Mn2Ni5 (Immm)

This crystal was derived from Fe2Ni5 (Immm; itself made from Ni by substitution) by replacing Fe by Mn.

Method
The geometry is from PBE (420 eV cutoff) under symmetry constraints. Values from the machine-learned potential MACE-MPA-0 follow a separate relaxation.

Computing times, on virtual CPUs of a shared Intel Xeon (Granite Rapids) server
Method | k-points | One run
PBE | 13×13×13 | 84 s on 12 CPUs
MACE-MPA-0 | n/a | under 1 s on 1 CPU
One run is the wall time to compute the 7-atom cell from scratch, at fixed geometry with those k-points, plus any analysis of its bands, orbitals and charges, which differs between methods.

The formation energy's elemental references include antiferromagnetic fcc Mn. The density of states is a broadened average over interpolated bands, and can be 20% or more from the value at the Fermi level itself. The spins were started parallel, and another order may lie lower.

Properties
Property | PBE | MACE-MPA-0
Formation energy (eV/atom) | −0.019 | −0.027
Spin moment per atom (μB) | 1.44 | n/a
Volume per atom (Å³) | 11.66 | 11.52
Bulk modulus (GPa) | n/a | 150
Density of states at E_F (states/eV per atom) | 1.03 | n/a

It has no band gap in PBE, and the states at the Fermi level are mainly Ni d.

Stability
At 0 K, MACE-MPA-0 finds no imaginary vibration in a supercell of 56 atoms.

Structure
The crystal is orthorhombic (Immm). Its primitive cell in JSON:
{"lattice_angstrom": [[-2.6347, 0.0, 0.0], [0.0, 3.4054, 0.0], [1.3174, -1.7027, -9.0955]], "species": ["Mn", "Mn", "Ni", "Ni", "Ni", "Ni", "Ni"], "fractional": [[0.5754, 0.5754, 0.1509], [0.4246, 0.4246, 0.8492], [0.8538, 0.8538, 0.7075], [0.2834, 0.2834, 0.5669], [0.7166, 0.7166, 0.4331], [0.1462, 0.1462, 0.2925], [0.0, 0.0, 0.0]]}